Relaxed structures: TaC

Films of TaC with (001) faces were cut to different thicknesses. Each has the bulk's composition, and bare surfaces. The in-plane lattice was held at the bulk's, and all atoms relaxed.

The (001) surface of TaC (Fm-3m), 4.5 Å film, relaxed in r2SCAN (GPAW):
4
Lattice="3.1562 0 0 0 3.1562 0 0 0 15.2317" pbc="T T F"
C 0 0 6.483
Ta 1.578 1.578 6.607
Ta 0 0 8.625
C 1.578 1.578 8.749

The (001) surface of TaC (Fm-3m), 11.2 Å film, relaxed in r2SCAN (GPAW):
10
Lattice="3.1562 0 0 0 3.1562 0 0 0 21.927" pbc="T T F"
C 0 0 6.426
Ta 1.578 1.578 6.627
Ta 0 0 8.734
C 1.578 1.578 8.728
C 0 0 10.963
Ta 1.578 1.578 10.963
Ta 0 0 13.193
C 1.578 1.578 13.199
Ta 1.578 1.578 15.3
C 0 0 15.501
